Relaxed structures: Au3Ag2

Hydrostatic pressure was applied to Au3Ag2. The atoms and the lattice relaxed at each pressure.

Au3Ag2 (C2/m), relaxed in WC (SIESTA):
{"group": "C2/m", "cell": {"a": 9.583, "b": 2.898, "c": 7.092, "beta": 119.35}, "sites": [["Ag", "4i", 0.1995, 0, 0.7993], ["Au", "2a", 0, 0, 0], ["Au", "4i", 0.0992, 0.5, 0.3984]]}

Au3Ag2 (C2/m), at 2 GPa, relaxed in r2SCAN (our DFT code):
{"group": "C2/m", "cell": {"a": 9.583, "b": 2.897, "c": 7.093, "beta": 119.33}, "sites": [["Ag", "4i", 0.1993, 0, 0.799], ["Au", "2a", 0, 0, 0], ["Au", "4i", 0.099, 0.5, 0.3978]]}

Au3Ag2 (C2/m), at 2 GPa, relaxed in PBEsol (our DFT code):
{"group": "C2/m", "cell": {"a": 9.488, "b": 2.866, "c": 7.015, "beta": 119.33}, "sites": [["Ag", "4i", 0.1995, 0, 0.7994], ["Au", "2a", 0, 0, 0], ["Au", "4i", 0.0992, 0.5, 0.3984]]}

Au3Ag2 (C2/m), at 2 GPa, relaxed in HSE06 (our DFT code):
{"group": "C2/m", "cell": {"a": 9.623, "b": 2.877, "c": 7.136, "beta": 118.83}, "sites": [["Ag", "4i", 0.1988, 0, 0.798], ["Au", "2a", 0, 0, 0], ["Au", "4i", 0.0994, 0.5, 0.3973]]}

Au3Ag2 (C2/m), at 2 GPa, relaxed in WC (SIESTA):
{"group": "C2/m", "cell": {"a": 9.547, "b": 2.887, "c": 7.061, "beta": 119.42}, "sites": [["Ag", "4i", 0.1996, 0, 0.7996], ["Au", "2a", 0, 0, 0], ["Au", "4i", 0.0993, 0.5, 0.3987]]}

Au3Ag2 (C2/m), at 4 GPa, relaxed in r2SCAN (our DFT code):
{"group": "C2/m", "cell": {"a": 9.54, "b": 2.883, "c": 7.062, "beta": 119.33}, "sites": [["Ag", "4i", 0.1994, 0, 0.7993], ["Au", "2a", 0, 0, 0], ["Au", "4i", 0.099, 0.5, 0.3981]]}

Au3Ag2 (C2/m), at 4 GPa, relaxed in PBEsol (our DFT code):
{"group": "C2/m", "cell": {"a": 9.451, "b": 2.854, "c": 6.988, "beta": 119.33}, "sites": [["Ag", "4i", 0.1996, 0, 0.7997], ["Au", "2a", 0, 0, 0], ["Au", "4i", 0.0992, 0.5, 0.3986]]}

Au3Ag2 (C2/m), at 4 GPa, relaxed in HSE06 (our DFT code):
{"group": "C2/m", "cell": {"a": 9.576, "b": 2.863, "c": 7.102, "beta": 118.84}, "sites": [["Ag", "4i", 0.199, 0, 0.7984], ["Au", "2a", 0, 0, 0], ["Au", "4i", 0.0994, 0.5, 0.3976]]}

Au3Ag2 (C2/m), at 4 GPa, relaxed in WC (SIESTA):
{"group": "C2/m", "cell": {"a": 9.508, "b": 2.875, "c": 7.035, "beta": 119.4}, "sites": [["Ag", "4i", 0.1997, 0, 0.7998], ["Au", "2a", 0, 0, 0], ["Au", "4i", 0.0992, 0.5, 0.3988]]}

Au3Ag2 (C2/m), at 8 GPa, relaxed in r2SCAN (our DFT code):
{"group": "C2/m", "cell": {"a": 9.465, "b": 2.86, "c": 7.005, "beta": 119.33}, "sites": [["Ag", "4i", 0.1997, 0, 0.7998], ["Au", "2a", 0, 0, 0], ["Au", "4i", 0.099, 0.5, 0.3985]]}

Au3Ag2 (C2/m), at 8 GPa, relaxed in PBEsol (our DFT code):
{"group": "C2/m", "cell": {"a": 9.383, "b": 2.832, "c": 6.939, "beta": 119.32}, "sites": [["Ag", "4i", 0.1999, 0, 0.8001], ["Au", "2a", 0, 0, 0], ["Au", "4i", 0.0992, 0.5, 0.3989]]}

Au3Ag2 (C2/m), at 8 GPa, relaxed in r2SCAN+rVV10 (our DFT code):
{"group": "C2/m", "cell": {"a": 9.419, "b": 2.846, "c": 6.968, "beta": 119.34}, "sites": [["Ag", "4i", 0.1998, 0, 0.8001], ["Au", "2a", 0, 0, 0], ["Au", "4i", 0.0991, 0.5, 0.3987]]}

Au3Ag2 (C2/m), at 8 GPa, relaxed in HSE06 (our DFT code):
{"group": "C2/m", "cell": {"a": 9.493, "b": 2.84, "c": 7.04, "beta": 118.88}, "sites": [["Ag", "4i", 0.1993, 0, 0.799], ["Au", "2a", 0, 0, 0], ["Au", "4i", 0.0994, 0.5, 0.398]]}

Au3Ag2 (C2/m), at 8 GPa, relaxed in WC (SIESTA):
{"group": "C2/m", "cell": {"a": 9.437, "b": 2.853, "c": 6.981, "beta": 119.38}, "sites": [["Ag", "4i", 0.1999, 0, 0.8003], ["Au", "2a", 0, 0, 0], ["Au", "4i", 0.0992, 0.5, 0.3991]]}
